Zn2Hg2SSe3 (P3m1)

Zn2Hg2SSe3 was modelled from Cd2Hg2SSe3 (P3m1; itself made from CdSe by substitution) by replacing Cd by Zn.

VASP relaxed the cell in PBEsol, with PBE PAW potentials (S, Zn, Se, Hg), a 450 eV cutoff, Gaussian smearing of 0.02 eV. That geometry also served for the hybrid HSE06 (VASP). A copy was also relaxed with the machine-learned potential PET-MAD-S 1.6.

Computing times, on virtual CPUs of a shared Intel Xeon server
Method | k-points | One run
PBEsol (VASP) | 7×7×2 | 76 s on 1 CPU
MVS (VASP) | 7×7×2 | 6.3 min on 1 CPU
r2SCAN (VASP) | 7×7×2 | 3.2 min on 2 CPUs
ωB97X (VASP) | 4×4×1 | 2.9 min on 2 CPUs
HSE06 (VASP) | 4×4×1 | 2.9 min on 2 CPUs
PET-MAD-S 1.6 | n/a | under 1 s on 1 CPU
One run is the wall time to compute the 8-atom cell from scratch, at fixed geometry with those k-points, plus any analysis of its bands, orbitals and charges, which differs between methods.

Spin-orbit coupling is left out of the properties listed below, though the crystal holds Hg. The formation energy's elemental references include the S8 molecule.

Method | Band gap (eV) | Formation energy (eV/atom) | Volume per atom (Å³) | Bulk modulus (GPa)
PBEsol | 0.00 | −0.411 | 24.73 | 59
HSE06 | 0.87 | n/a | n/a | n/a
PET-MAD-S 1.6 | n/a | −0.544 | 25.21 | 55

It has no band gap in PBEsol. ωB97X typically makes a semiconductor's gap 4.2 eV too wide. The hybrid ωB97X in the program VASP disagrees on the band gap, giving 5.10 eV. MVS in the program VASP disagrees on the band gap, giving 1.30 eV.

At 0 K, PBEsol finds no imaginary vibration at the zone centre.

data_Zn2Hg2SSe3
_symmetry_space_group_name_H-M 'P3m1'
_symmetry_Int_Tables_number 156
_cell_length_a 4.103
_cell_length_b 4.103
_cell_length_c 13.57
_cell_angle_alpha 90
_cell_angle_beta 90
_cell_angle_gamma 120
loop_
_atom_site_label
_atom_site_fract_x
_atom_site_fract_y
_atom_site_fract_z
S1 0.3333 0.6667 0.6776
Se1 0.6667 0.3333 0.4512
Se2 0.3333 0.6667 0.1754
Se3 0.6667 0.3333 0.9406
Zn1 0.3333 0.6667 0.5069
Zn2 0.3333 0.6667 0.9955
Hg1 0.6667 0.3333 0.2583
Hg2 0.6667 0.3333 0.7461